Relaxed structures: Ga2Al2As3Sb

In Ga2Al2As3Sb, one Sb atom in 6 (site 2 of 2) was replaced by Si, Ge or Te. All runs used one cell of 48 atoms, in which the atoms and the lattice relaxed.

Ga2Al2As3Sb (Cm), relaxed in r2SCAN:
{"group": "Cm", "cell": {"a": 7.09, "b": 4.094, "c": 26.884, "beta": 95.03}, "sites": [["Al", "2a", 0.1257, 0, 0.3771], ["Al", "2a", 0.252, 0, 0.756], ["Al", "2a", 0.3732, 0, 0.1196], ["Al", "2a", 0.3782, 0.5, 0.6346], ["As", "2a", 0.095, 0.5, 0.785], ["As", "2a", 0.2161, 0.5, 0.1483], ["As", "2a", 0.2213, 0, 0.6639], ["As", "2a", 0.3425, 0, 0.0277], ["As", "2a", 0.4687, 0, 0.4059], ["As", "2a", 0.4688, 0.5, 0.9064], ["Ga", "2a", 0.1257, 0.5, 0.877], ["Ga", "2a", 0.2466, 0.5, 0.2399], ["Ga", "2a", 0.4992, 0, 0.4975], ["Ga", "2a", 0.4993, 0.5, 0.9981], ["Sb", "2a", 0.0925, 0, 0.2776], ["Sb", "2a", 0.3451, 0.5, 0.5352]]}

Ga2Al2As3Sb (Cm), relaxed in PBEsol:
{"group": "Cm", "cell": {"a": 7.079, "b": 4.088, "c": 26.834, "beta": 95.02}, "sites": [["Al", "2a", 0.1218, 0, 0.3654], ["Al", "2a", 0.1268, 0.5, 0.8804], ["Al", "2a", 0.2479, 0.5, 0.2439], ["Al", "2a", 0.3742, 0.5, 0.6229], ["As", "2a", 0.0312, 0, 0.0936], ["As", "2a", 0.0313, 0.5, 0.594], ["As", "2a", 0.1575, 0.5, 0.9724], ["As", "2a", 0.2787, 0.5, 0.3362], ["As", "2a", 0.2839, 0, 0.8517], ["As", "2a", 0.4049, 0, 0.2149], ["Ga", "2a", 0.0006, 0, 0.0019], ["Ga", "2a", 0.0008, 0.5, 0.5025], ["Ga", "2a", 0.2534, 0, 0.7601], ["Ga", "2a", 0.3743, 0, 0.1229], ["Sb", "2a", 0.1549, 0, 0.4648], ["Sb", "2a", 0.4075, 0.5, 0.7224]]}

Ga2Al2As3Sb (Cm), relaxed in r2SCAN+D3(BJ)-ATM:
{"group": "Cm", "cell": {"a": 7.063, "b": 4.078, "c": 26.782, "beta": 95.03}, "sites": [["Al", "2a", 0.1258, 0, 0.3771], ["Al", "2a", 0.2521, 0, 0.7561], ["Al", "2a", 0.3732, 0, 0.1196], ["Al", "2a", 0.3782, 0.5, 0.6347], ["As", "2a", 0.095, 0.5, 0.785], ["As", "2a", 0.2161, 0.5, 0.1483], ["As", "2a", 0.2213, 0, 0.6639], ["As", "2a", 0.3425, 0, 0.0276], ["As", "2a", 0.4687, 0, 0.4059], ["As", "2a", 0.4688, 0.5, 0.9064], ["Ga", "2a", 0.1257, 0.5, 0.8771], ["Ga", "2a", 0.2466, 0.5, 0.2398], ["Ga", "2a", 0.4992, 0, 0.4975], ["Ga", "2a", 0.4993, 0.5, 0.9981], ["Sb", "2a", 0.0925, 0, 0.2776], ["Sb", "2a", 0.3451, 0.5, 0.5353]]}

Si substituting for Sb (site 2 of 2) in Ga2Al2As3Sb (Cm), 1 in 6, relaxed in r2SCAN:
48
Lattice="-6.0971 -3.5214 -0.0002 -6.096 3.5195 -0.0004 2.0306 -1.1724 -26.8089" pbc="T T T"
Ga -6.098 -1.173 -26.786
Ga -2.034 -1.173 -26.794
Ga -4.066 2.347 -26.786
As -6.098 -1.174 -24.324
As -2.034 -1.173 -24.329
As -4.066 2.347 -24.324
Ga -4.065 -2.346 -23.535
Ga -6.098 1.174 -23.536
Ga -2.033 1.173 -23.535
As -4.066 -2.346 -21.062
As -6.098 1.173 -21.062
As -2.034 1.173 -21.062
Al -8.13 -0.001 -20.284
Al -4.066 0 -20.282
Al -0.001 0.001 -20.284
As -8.13 -0.001 -17.808
As -4.065 0 -17.804
As -0.001 0.001 -17.808
Al -10.162 -1.173 -17.018
Al -6.098 -1.175 -17.018
Al -2.032 -1.174 -17.018
Sb -10.162 -1.168 -14.342
Sb -6.103 -1.177 -14.342
Sb -2.027 -1.177 -14.342
Ga -4.065 -2.337 -13.246
Ga -6.088 1.168 -13.247
Ga -2.041 1.168 -13.246
As -4.065 -2.328 -10.824
As -6.08 1.163 -10.824
As -2.049 1.164 -10.824
Al -8.129 -0.001 -10.054
Al 0 0 -10.053
Al -4.065 -0.001 -9.902
Sb -8.129 0 -7.406
Si -4.066 0 -7.44
Sb -0.001 0 -7.406
Ga -5.938 -1.087 -6.483
Ga -2.186 -1.085 -6.482
Ga -4.061 2.165 -6.483
As -6.094 -1.171 -4.023
As -2.038 -1.17 -4.022
As -4.065 2.342 -4.023
Al -4.066 -2.346 -3.245
Al -6.096 1.172 -3.246
Al -2.034 1.173 -3.245
As -4.065 -2.351 -0.775
As -8.126 -2.346 -0.775
As -6.1 1.175 -0.775

Si substituting for Sb (site 2 of 2) in Ga2Al2As3Sb (Cm), 1 in 6, relaxed in PBEsol:
48
Lattice="-6.0861 -3.5149 -0.0005 -6.0851 3.5132 -0.0011 2.025 -1.1691 -26.769" pbc="T T T"
Ga -2.032 -1.17 -26.755
Ga -6.089 -1.17 -26.746
Ga -4.06 2.344 -26.746
As -6.089 -1.171 -24.29
As -2.031 -1.17 -24.295
As -4.06 2.344 -24.29
Ga -4.059 -2.341 -23.502
Ga -6.089 1.172 -23.503
Ga -2.031 1.171 -23.502
As -4.06 -2.341 -21.035
As -6.088 1.172 -21.035
As -2.032 1.172 -21.035
Al -8.117 0 -20.254
Al -4.06 0.001 -20.251
Al -0.002 0.002 -20.253
As -8.116 0 -17.782
As -4.059 0.001 -17.777
As -0.002 0.001 -17.781
Al -10.145 -1.17 -16.991
Al -6.089 -1.172 -16.99
Al -2.029 -1.171 -16.99
Sb -10.145 -1.164 -14.323
Sb -6.094 -1.175 -14.323
Sb -2.024 -1.174 -14.323
Ga -4.059 -2.332 -13.227
Ga -6.078 1.166 -13.228
Ga -2.039 1.167 -13.227
As -4.059 -2.321 -10.807
As -6.069 1.161 -10.807
As -2.049 1.162 -10.807
Al -8.116 0 -10.037
Al -0.002 0.001 -10.036
Al -4.059 0 -9.886
Sb -8.115 0 -7.393
Si -4.059 0 -7.431
Sb -0.001 0.001 -7.392
Ga -5.928 -1.082 -6.474
Ga -2.185 -1.081 -6.473
Ga -4.056 2.161 -6.474
As -6.084 -1.17 -4.02
As -2.032 -1.169 -4.019
As -4.058 2.339 -4.02
Al -4.058 -2.34 -3.24
Al -6.084 1.17 -3.24
Al -2.031 1.17 -3.24
As -8.111 -2.342 -0.772
As -4.057 -2.347 -0.772
As -6.089 1.173 -0.772

Si substituting for Sb (site 2 of 2) in Ga2Al2As3Sb (Cm), 1 in 6, relaxed in r2SCAN+D3(BJ)-ATM:
48
Lattice="-6.0737 -3.5074 -0.0005 -6.0732 3.5063 -0.0009 2.0214 -1.1671 -26.7082" pbc="T T T"
Ga -6.076 -1.168 -26.686
Ga -2.027 -1.168 -26.694
Ga -4.051 2.339 -26.686
As -6.076 -1.168 -24.233
As -2.027 -1.168 -24.238
As -4.051 2.339 -24.233
Ga -4.051 -2.336 -23.448
Ga -6.076 1.17 -23.448
Ga -2.027 1.169 -23.448
As -4.051 -2.336 -20.984
As -6.076 1.17 -20.984
As -2.027 1.17 -20.984
Al -8.1 0 -20.21
Al -4.051 0.001 -20.207
Al -0.002 0.001 -20.209
As -8.1 0 -17.743
As -4.051 0.001 -17.738
As -0.002 0.001 -17.742
Al -10.124 -1.167 -16.956
Al -6.076 -1.169 -16.956
Al -2.025 -1.169 -16.956
Sb -10.124 -1.162 -14.292
Sb -6.081 -1.172 -14.291
Sb -2.02 -1.172 -14.291
Ga -4.051 -2.327 -13.196
Ga -6.066 1.164 -13.196
Ga -2.034 1.165 -13.196
As -4.051 -2.318 -10.782
As -6.058 1.16 -10.783
As -2.043 1.16 -10.782
Al -8.1 0 -10.015
Al -0.002 0.001 -10.014
Al -4.051 0.001 -9.865
Sb -8.099 0 -7.377
Si -4.05 0 -7.413
Sb -0.001 0 -7.377
Ga -5.918 -1.079 -6.457
Ga -2.181 -1.079 -6.457
Ga -4.049 2.158 -6.457
As -6.07 -1.167 -4.007
As -2.029 -1.167 -4.006
As -4.049 2.333 -4.007
Al -4.049 -2.337 -3.233
Al -6.072 1.168 -3.234
Al -2.026 1.168 -3.233
As -8.095 -2.337 -0.772
As -4.049 -2.342 -0.771
As -6.077 1.17 -0.772

Ge substituting for Sb (site 2 of 2) in Ga2Al2As3Sb (Cm), 1 in 6, relaxed in r2SCAN:
48
Lattice="-6.1006 -3.5234 -0.0003 -6.0995 3.5216 -0.0007 2.031 -1.1726 -26.8272" pbc="T T T"
Ga -6.102 -1.174 -26.8
Ga -2.036 -1.173 -26.806
Ga -4.069 2.349 -26.8
As -6.102 -1.174 -24.338
As -2.036 -1.173 -24.342
As -4.068 2.349 -24.338
Ga -6.102 1.175 -23.55
Ga -4.068 -2.347 -23.55
Ga -2.035 1.174 -23.55
As -4.069 -2.347 -21.076
As -6.102 1.174 -21.077
As -2.035 1.175 -21.076
Al -8.135 0 -20.299
Al -4.068 0 -20.297
Al -0.002 0.001 -20.298
As -8.135 0 -17.823
As -4.068 0 -17.82
As -0.001 0.001 -17.822
Al -10.168 -1.174 -17.035
Al -6.102 -1.175 -17.034
Al -2.034 -1.174 -17.034
Sb -10.168 -1.17 -14.358
Sb -6.106 -1.177 -14.358
Sb -2.031 -1.176 -14.358
Ga -4.068 -2.341 -13.263
Ga -6.095 1.17 -13.264
Ga -2.04 1.171 -13.263
As -4.068 -2.332 -10.84
As -6.087 1.166 -10.841
As -2.048 1.167 -10.84
Al -8.134 -0.001 -10.064
Al -0.001 0 -10.063
Al -4.067 0 -9.935
Ge -4.069 0.001 -7.461
Sb -8.134 0 -7.414
Sb -0.002 0 -7.413
Ga -5.961 -1.098 -6.475
Ga -2.169 -1.096 -6.474
Ga -4.064 2.189 -6.475
As -6.098 -1.173 -4.016
As -2.038 -1.172 -4.015
As -4.067 2.345 -4.016
Al -4.068 -2.347 -3.239
Al -6.099 1.173 -3.24
Al -2.035 1.174 -3.239
As -4.067 -2.352 -0.769
As -8.131 -2.348 -0.769
As -6.103 1.175 -0.769

Ge substituting for Sb (site 2 of 2) in Ga2Al2As3Sb (Cm), 1 in 6, relaxed in PBEsol:
48
Lattice="-6.0898 -3.517 -0.0007 -6.0889 3.5154 -0.0014 2.0253 -1.1693 -26.7914" pbc="T T T"
Ga -6.093 -1.171 -26.764
Ga -2.034 -1.17 -26.77
Ga -4.063 2.346 -26.764
As -6.093 -1.171 -24.307
As -2.034 -1.17 -24.311
As -4.063 2.346 -24.307
Ga -4.063 -2.342 -23.52
Ga -6.093 1.174 -23.521
Ga -2.033 1.173 -23.52
As -4.063 -2.342 -21.052
As -6.093 1.173 -21.053
As -2.033 1.173 -21.052
Al -8.123 0.001 -20.273
Al -4.063 0.001 -20.271
Al -0.003 0.002 -20.272
As -8.122 0.001 -17.8
As -4.063 0.001 -17.797
As -0.003 0.002 -17.799
Al -10.152 -1.171 -17.011
Al -6.093 -1.172 -17.01
Al -2.032 -1.171 -17.01
Sb -10.152 -1.167 -14.343
Sb -6.096 -1.174 -14.342
Sb -2.028 -1.173 -14.341
Ga -4.062 -2.336 -13.247
Ga -6.086 1.169 -13.247
Ga -2.038 1.17 -13.247
As -4.062 -2.326 -10.825
As -6.077 1.164 -10.826
As -2.047 1.165 -10.825
Al -8.121 0 -10.048
Al -0.002 0.001 -10.047
Al -4.062 0.001 -9.924
Ge -4.061 0.001 -7.454
Sb -8.121 0 -7.402
Sb -0.002 0.001 -7.401
Ga -5.953 -1.094 -6.466
Ga -2.167 -1.093 -6.465
Ga -4.059 2.186 -6.466
As -6.088 -1.172 -4.012
As -2.032 -1.171 -4.011
As -4.06 2.342 -4.012
Al -4.06 -2.342 -3.233
Al -6.087 1.17 -3.234
Al -2.032 1.171 -3.233
As -8.117 -2.344 -0.766
As -4.06 -2.348 -0.765
As -6.092 1.173 -0.766

Ge substituting for Sb (site 2 of 2) in Ga2Al2As3Sb (Cm), 1 in 6, relaxed in r2SCAN+D3(BJ)-ATM:
48
Lattice="-6.0771 -3.5093 -0.0005 -6.0765 3.5083 -0.001 2.0223 -1.1676 -26.7282" pbc="T T T"
Ga -6.08 -1.168 -26.701
Ga -2.028 -1.168 -26.707
Ga -4.054 2.34 -26.701
As -2.028 -1.168 -24.252
As -6.08 -1.169 -24.248
As -4.054 2.34 -24.248
Ga -4.053 -2.338 -23.463
Ga -6.08 1.171 -23.464
Ga -2.028 1.17 -23.463
As -4.054 -2.338 -20.999
As -6.079 1.171 -21
As -2.028 1.17 -20.999
Al -8.105 0.001 -20.226
Al -4.054 0.001 -20.223
Al -0.002 0.001 -20.225
As -8.104 0 -17.758
As -4.053 0.001 -17.755
As -0.002 0.001 -17.757
Al -10.13 -1.168 -16.974
Al -6.08 -1.169 -16.973
Al -2.027 -1.169 -16.973
Sb -10.13 -1.165 -14.309
Sb -6.083 -1.171 -14.308
Sb -2.023 -1.171 -14.308
Ga -4.053 -2.331 -13.215
Ga -6.072 1.167 -13.215
Ga -2.033 1.167 -13.215
As -4.053 -2.322 -10.8
As -6.065 1.162 -10.8
As -2.042 1.162 -10.8
Al -8.104 0 -10.027
Al -0.002 0.001 -10.026
Al -4.053 0.001 -9.9
Sb -8.103 0 -7.386
Ge -4.052 0 -7.436
Sb -0.001 0 -7.385
Ga -5.94 -1.091 -6.449
Ga -2.164 -1.09 -6.448
Ga -4.051 2.181 -6.449
As -6.074 -1.168 -3.999
As -2.029 -1.168 -3.999
As -4.051 2.335 -3.999
Al -4.052 -2.338 -3.226
Al -6.076 1.168 -3.227
Al -2.027 1.169 -3.226
As -8.1 -2.338 -0.765
As -4.051 -2.343 -0.765
As -6.079 1.17 -0.765

Te substituting for Sb (site 2 of 2) in Ga2Al2As3Sb (Cm), 1 in 6, relaxed in r2SCAN:
48
Lattice="-6.1573 -3.5499 -0.0044 -6.1617 3.5574 -0.0088 2.0251 -1.1692 -26.8116" pbc="T T T"
Ga -10.289 -1.164 -26.747
Ga -6.183 -1.167 -26.742
Ga -2.076 -1.17 -26.749
As -6.179 -1.168 -24.292
As -2.074 -1.171 -24.294
As -4.129 2.383 -24.292
Ga -4.127 -2.354 -23.541
Ga -6.184 1.202 -23.545
Ga -2.076 1.198 -23.541
As -4.129 -2.352 -21.062
As -6.185 1.203 -21.067
As -2.079 1.2 -21.062
Al -8.239 0.02 -20.308
Al -4.133 0.018 -20.301
Al -0.026 0.015 -20.299
As -8.236 0.019 -17.829
As -4.132 0.018 -17.821
As -0.024 0.013 -17.82
Al -10.29 -1.16 -17.065
Al -6.187 -1.168 -17.06
Al -2.078 -1.169 -17.058
Sb -10.288 -1.163 -14.386
Sb -6.183 -1.168 -14.382
Sb -2.078 -1.169 -14.379
Ga -4.131 -2.348 -13.379
Ga -6.185 1.202 -13.391
Ga -2.083 1.199 -13.379
As -8.225 -2.353 -10.902
As -4.122 -2.36 -10.897
As -6.182 1.201 -10.912
Al -8.23 0.016 -10.159
Al -4.129 0.016 -10.197
Al -0.018 0.009 -10.15
Sb -8.204 0.013 -7.493
Sb -0.003 -0.012 -7.485
Te -4.119 0.01 -7.441
Ga -6.242 -1.231 -6.372
Ga -1.989 -1.22 -6.362
Ga -10.263 -1.081 -6.376
As -6.137 -1.181 -3.94
As -2.051 -1.184 -3.929
As -4.097 2.353 -3.94
Al -8.196 -2.366 -3.148
Al -4.095 -2.378 -3.143
Al -6.155 1.185 -3.148
As -8.2 -2.365 -0.708
As -4.098 -2.376 -0.704
As -6.157 1.187 -0.707

Te substituting for Sb (site 2 of 2) in Ga2Al2As3Sb (Cm), 1 in 6, relaxed in PBEsol:
48
Lattice="-6.1479 -3.5408 -0.002 -6.1555 3.5539 -0.004 2.0386 -1.177 -26.7601" pbc="T T T"
Ga -6.164 -1.169 -26.686
Ga -2.061 -1.173 -26.696
Ga -4.117 2.377 -26.686
As -6.159 -1.17 -24.24
As -2.059 -1.175 -24.244
As -4.113 2.373 -24.24
Ga -4.108 -2.355 -23.493
Ga -6.165 1.196 -23.495
Ga -2.062 1.19 -23.493
As -4.11 -2.353 -21.019
As -6.164 1.196 -21.022
As -2.064 1.191 -21.019
Al -8.215 0.016 -20.261
Al -4.114 0.012 -20.256
Al -0.013 0.007 -20.257
As -8.211 0.014 -17.786
As -4.113 0.011 -17.78
As -0.009 0.005 -17.782
Al -10.263 -1.162 -17.024
Al -6.165 -1.171 -17.022
Al -2.061 -1.174 -17.022
Sb -10.26 -1.165 -14.353
Sb -6.16 -1.172 -14.351
Sb -2.059 -1.175 -14.351
Ga -4.109 -2.351 -13.351
Ga -6.162 1.194 -13.359
Ga -2.066 1.189 -13.351
As -4.107 -2.359 -10.876
As -8.206 -2.35 -10.878
As -6.167 1.197 -10.886
Al -4.116 0.013 -10.171
Al -8.213 0.016 -10.137
Al -0.012 0.006 -10.133
Sb -8.193 0.013 -7.478
Sb 0.002 -0.01 -7.474
Te -4.108 0.008 -7.429
Ga -6.226 -1.223 -6.359
Ga -1.986 -1.217 -6.353
Ga -10.248 -1.083 -6.361
As -6.133 -1.172 -3.928
As -2.055 -1.177 -3.922
As -4.099 2.353 -3.928
Al -8.189 -2.354 -3.139
Al -4.095 -2.371 -3.137
Al -6.156 1.191 -3.139
As -8.192 -2.355 -0.698
As -4.096 -2.368 -0.696
As -6.154 1.19 -0.697

Te substituting for Sb (site 2 of 2) in Ga2Al2As3Sb (Cm), 1 in 6, relaxed in r2SCAN+D3(BJ)-ATM:
48
Lattice="-6.1315 -3.5383 -0.0075 -6.133 3.5409 -0.0149 1.9957 -1.1522 -26.7049" pbc="T T T"
Ga -6.174 -1.155 -26.642
Ga -2.085 -1.156 -26.644
Ga -4.13 2.385 -26.642
As -6.17 -1.156 -24.2
As -2.082 -1.157 -24.198
As -4.127 2.382 -24.2
Ga -6.173 1.205 -23.457
Ga -4.127 -2.336 -23.45
Ga -2.084 1.202 -23.45
As -4.129 -2.334 -20.982
As -6.174 1.205 -20.989
As -2.086 1.204 -20.982
Al -8.219 0.027 -20.235
Al -4.132 0.026 -20.225
Al -0.043 0.025 -20.22
As -8.216 0.025 -17.766
As -4.13 0.025 -17.754
As -0.04 0.023 -17.751
Al -10.261 -1.151 -17.006
Al -6.175 -1.156 -16.998
Al -2.085 -1.156 -16.993
Sb -10.259 -1.153 -14.339
Sb -6.173 -1.157 -14.332
Sb -2.084 -1.156 -14.326
Ga -4.129 -2.331 -13.328
Ga -6.172 1.204 -13.342
Ga -2.09 1.202 -13.328
As -8.2 -2.342 -10.865
As -4.113 -2.346 -10.857
As -6.162 1.198 -10.873
Al -4.119 0.019 -10.162
Al -8.202 0.018 -10.127
Al -0.027 0.015 -10.112
Sb -8.178 0.01 -7.472
Sb -0.008 -0.003 -7.457
Te -4.101 0.008 -7.425
Ga -6.213 -1.219 -6.35
Ga -10.226 -1.088 -6.357
Ga -1.987 -1.212 -6.337
As -6.105 -1.181 -3.927
As -2.039 -1.182 -3.913
As -4.074 2.339 -3.927
Al -8.156 -2.362 -3.14
Al -4.074 -2.374 -3.132
Al -6.124 1.176 -3.14
As -8.163 -2.361 -0.709
As -4.079 -2.368 -0.702
As -6.126 1.178 -0.708
